Orthorhombic Hg2Sn4TeSSe4 from first principles

This crystal was modelled from PbSn2SSe2 (Fmm2) by replacing 50% of the S by Te in an ordered pattern, then replacing Pb by Hg.

Structure relaxed by r2SCAN in the program VASP. Relaxed separately: PBEsol (GPAW) and the machine-learned potential PET-MAD-S 1.6.

Computing times, on virtual CPUs of a shared Intel Xeon server
Method | k-points | One run
r2SCAN (VASP) | 6×6×6 | not given
PBEsol (GPAW) | 6×6×6 | 3.3 min on 8 CPUs
r2SCAN-L (VASP) | 6×6×6 | not given
HSE06 (VASP) | 3×3×3 | not given
PET-MAD-S 1.6 | n/a | under 1 s on 1 CPU
One run is the wall time to compute the 12-atom cell from scratch, at fixed geometry with those k-points, plus any analysis of its bands, orbitals and charges, which differs between methods.

A machine-learned potential finds that this structure, once disturbed, distorts and gains at least 26 meV per atom. The formation energy's elemental references include the S8 molecule. The density of states is a broadened average over interpolated bands, and can be 20% or more from the value at the Fermi level itself.

The crystal is orthorhombic, Cmmm (No. 65), with a = 5.882 Å, b = 18.318 Å, c = 5.885 Å. Its sites are Te 2a (0, 0, 0); S 2c (0, 1/2, 1/2); Se 4i (0, 0.3287, 0), 4j (0, 0.1740, 1/2); Sn 4j (0, 0.3445, 1/2), 4i (0, 0.1726, 0); Hg 2b (0, 1/2, 0), 2d (0, 0, 1/2).

Formation energy (eV/atom): r2SCAN gives −0.286, PBEsol gives −0.312, PET-MAD-S 1.6 gives −0.299
Volume per atom (Å³): r2SCAN gives 26.42, PBEsol gives 25.38, PET-MAD-S 1.6 gives 26.45
Density of states within 0.4 eV of E_F (states/eV per atom): r2SCAN gives 0.31, PBEsol gives 0.32

It has no band gap in r2SCAN.

At 0 K, PET-MAD-S 1.6 finds it unstable, with imaginary vibration at the zone centre (down to 46i cm⁻¹).